Crystal record: W4Se2STe5 (Cm)

W4Se2STe5 was modelled from Mo4Se3Te5 (Cm; itself made from MoTe2 by substitution) by replacing Mo by W, then replacing 33.3% of the Se by S in an ordered pattern.

How was it computed?
The geometry is from r2SCAN+rVV10 (VASP, 450 eV cutoff) under symmetry constraints. Single-point runs followed with the hybrid HSE06 (VASP). Values from rev-vdW-DF2 (VASP) follow a separate relaxation.

Computing times, on virtual CPUs of a shared Intel Xeon server
Method | k-points | One run
r2SCAN+rVV10 (VASP) | 7×5×7 | 3.7 min on 8 CPUs
rev-vdW-DF2 (VASP) | 7×5×7 | 3.3 min on 8 CPUs
HSE06 (VASP) | 4×3×4 | 30 min on 16 CPUs
One run is the wall time to compute the 12-atom cell from scratch, at fixed geometry with those k-points, plus any analysis of its bands, orbitals and charges, which differs between methods.

Spin-orbit coupling is left out of the properties listed below, though the crystal holds Te and W. The formation energy's elemental references include the S8 molecule.

Where are the atoms?
The crystal is monoclinic (Cm). Its primitive cell in fractional coordinates:
a, b, c = 3.436, 5.943, 14.342 Å; α, β, γ = 79.13°, 96.88°, 90°
S 0.3202 0.3314 0.6404
Se 0.6848 0.6648 0.3696
Se 0.4337 0.2274 0.8675
W 0.6273 0.0462 0.2547
W 0.3732 0.9641 0.7463
W 0.1268 0.5587 0.2535
W 0.8736 0.4304 0.7472
Te 0.8086 0.8362 0.6172
Te 0.0619 0.2782 0.1239
Te 0.1928 0.1617 0.3855
Te 0.9374 0.7204 0.8748
Te 0.5597 0.7805 0.1195

What does the calculation predict?
Property | r2SCAN+rVV10 | HSE06 | rev-vdW-DF2
Band gap (eV) | 0.78 | 1.10 | 0.69
Formation energy (eV/atom) | −0.298 | n/a | −0.267
Volume per atom (Å³) | 23.79 | n/a | 23.50
Harmonic-mean electron mass (m_e) | 0.472 | n/a | 0.475

In r2SCAN+rVV10 the gap is indirect; the valence edge is mainly W d; the conduction edge is mainly W d.